Magnetic moments of Sc6Ni7Ga16 (Fm-3m)

The starting structure is that of Sc6Ru7Ga16 (Fm-3m), with Ru replaced by Ni.

Method
VASP relaxed the atoms and the lattice in PBE, with PBE PAW potentials (Sc_sv, Ni_pv, Ga_d), a 520 eV cutoff, Gaussian smearing of 0.1 eV and 4×4×4 k-points along the computed cell's own vectors. The spins are collinear and spin–orbit coupling is left out, so no moment has an orbital part. An atom's moment is the part within a sphere round it, so the atoms' moments needn't add up to the cell's.

Computing times, on virtual CPUs of a shared server
Method | k-points | Work | Runs | Total CPU time
PBE (VASP) | 4×4×4 | 1 cell of 29 atoms, relaxed | 4 | 5.8 h
A total includes any relaxation, mostly from another method's geometry, and further runs for band edges, spin states, other properties or references, whose cells and meshes can differ.

The PBE formation energy is against the pure elements, each relaxed by the same method, and has no fitted corrections. In a test on known compounds, such values lay typically 0.05 eV per atom from measured enthalpies, and over 0.18 in one case of ten. It doesn't show whether the crystal is stable against other compounds.

Structure
The crystal is cubic, Fm-3m (No. 225), with a = 12.144 Å. These and the sites are of the conventional cell, and the computed one has 29 atoms.

Element | Site | Position | Spin moment in PBE (μB)
Sc | 24e | 0, 0, 0.2018 | 0.00
Ni | 24d | 0, 1/4, 1/4 | 0.00
Ni | 4b | 0, 0, 1/2 | 0.00
Ga | 32f | 0.1592, 0.1592, 0.1592 | 0.00
Ga | 32f | 0.1216, 0.1216, 0.3784 | 0.00

Results
Net spin moment of the 29-atom cell: PBE gives 0.00 μB
Formation energy: PBE gives −0.520 eV/atom
Volume: PBE gives 15.44 Å³ per atom

In PBE the state given has no atom with a moment of 0.1 μB or more, and no gap or one of under 0.1 eV. Its spins started with sizes of 1.5 μB on Ni. The crystal was first relaxed from a start with parallel spins, and two other patterns of signs were then tried at that geometry. Both ended with much the same moments as the first. An order that wasn't tried may lie lower. The relaxation kept the symmetry of the atoms and their starting spins. Any distortions of under 0.02 Å were then averaged out.